Computed properties of Tl2ThSnS4 (P2/m)

Tl2ThSnS4 was built from Rb2ThSnS4 (P2/m) by replacing Rb by Tl.

Method
The geometry is from HSE06 (our DFT code, 420 eV cutoff) under symmetry constraints. Values from r2SCAN (our DFT code), r2SCAN+SOC (our DFT code) and the hybrid HISS+SOC (our DFT code) follow a separate relaxation.

Computing times, on virtual CPUs of a shared AMD EPYC server
Method | k-points | One run
HSE06 (our DFT code) | 4×6×3 | 70 s on 2 CPUs
r2SCAN (our DFT code) | 4×6×3 | 48 s on 1 CPU
r2SCAN+SOC (our DFT code) | 4×6×3 | 86 s on 1 CPU
MGGAC (VASP) | 4×6×3 | not given
HISS+SOC (our DFT code) | 3×5×3 | 2.7 min on 4 CPUs
One run is the wall time to compute the 8-atom cell from scratch, at fixed geometry with those k-points, plus any analysis of its bands, orbitals and charges, which differs between methods. Semilocal runs correct the energies, forces and stresses of HISS+SOC (our DFT code) for a coarse k-mesh, and a single run's time leaves them out.

The formation energy's elemental references include the S8 molecule. HISS is a doubly range-separated hybrid on PBE, with exact exchange only at middle range.

Structure
The crystal is monoclinic (P2/m). Its primitive cell in extended XYZ format, in Å:
8
Lattice="7.2942 0 0.0001 0 4.1947 0 -2.3614 0 7.398" pbc="T T T"
S -0.03 0 5.192
S 4.963 0 2.206
S 1.122 2.097 2.194
S 3.811 2.097 5.204
Tl 0 0 0
Tl 3.647 2.097 0
Sn 2.466 0 3.699
Th -1.181 2.097 3.699

Th has 6 S at 2.75 to 2.82 Å; Tl has 6 S at 3.21 to 3.35 Å; Sn has 6 S at 2.91 Å.

Properties
Property | HSE06 | r2SCAN | r2SCAN+SOC | HISS+SOC
Band gap (eV) | 1.41 | 1.14 | 0.98 | 1.35
Formation energy (eV/atom) | −1.077 | −1.154 | −1.110 | n/a
Volume per atom (Å³) | 28.29 | 28.23 | 28.11 | 27.94
Harmonic-mean electron mass (m_e) | n/a | 0.345 | 0.347 | 0.315
Highest TO phonon at Γ (cm⁻¹) | 289 | 287 | n/a | n/a

In HSE06 the gap is indirect.

Stability
At 0 K, HSE06 finds no imaginary vibration at the zone centre, though the machine-learned potential PET-MAD-S 1.6 finds it unstable, with imaginary vibration in a supercell of 16 atoms (down to 41i cm⁻¹).